Computed properties of BaCaGe4Se10 (P1)

BaCaGe4Se10 was derived from CaGe2O5 (P-1) by replacing 50% of the Ca by Ba in an ordered pattern, then replacing O by Se.

How was it computed?
The geometry is from r2SCAN (our DFT code, 500 eV cutoff). Single-point runs followed with the hybrid HSE06 (VASP). Values from PBEsol (our DFT code) follow a separate relaxation.

Computing times, on virtual CPUs of a shared Intel Xeon server
Method | k-points | One run
r2SCAN (our DFT code) | 4×4×3 | 2.8 min on 4 CPUs
PBEsol (our DFT code) | 4×4×3 | 3.2 min on 2 CPUs
mBJ (VASP) | 4×4×3 | not given
TM (VASP) | 4×4×3 | not given
HSE06 (VASP) | 2×2×2 | not given
One run is the wall time to compute the 16-atom cell from scratch, at fixed geometry with those k-points, plus any analysis of its bands, orbitals and charges, which differs between methods.

An atom moved by 0.9 Å as the cell relaxed, so its bonds may not be those that it was built with.

Where are the atoms?
The crystal is triclinic (P1). Its primitive cell in POSCAR format:
BaCaGe4Se10
1.0
7.4714 0.0831 0.1465
-2.1284 7.1417 0.131
-1.8413 -2.9024 8.2842
Se Ba Ca Ge
10 1 1 4
Direct
0.9398 0.855 0.3082
0.9244 0.066 0.7406
0.062 0.6567 0.8662
0.8915 0.329 0.0835
0.2995 0.3669 0.5481
0.7464 0.6305 0.4147
0.3822 0.9081 0.624
0.6062 0.1318 0.399
0.38 0.2606 0.0143
0.611 0.7276 0.9456
0.3286 0.6766 0.2164
0.6688 0.3475 0.7717
0.0525 0.0284 0.0078
0.1297 0.0513 0.5747
0.3206 0.6552 0.7616
0.6568 0.3087 0.2236

What is known of its stability?
At 0 K, r2SCAN finds no imaginary vibration at the zone centre.

What does the calculation predict?
Property | r2SCAN | HSE06 | PBEsol
Band gap (eV) | 0.72 | 1.15 | 0.39
Formation energy (eV/atom) | −0.736 | n/a | −0.631
Volume per atom (Å³) | 28.07 | n/a | 26.66
Bulk modulus (GPa) | n/a | n/a | 30

In r2SCAN the valence edge is mainly Se p; the conduction edge is mainly Se p and Ge s. The hybrid RS-DDH in our DFT code has no result, as it needs a permittivity, and no sound one was reached.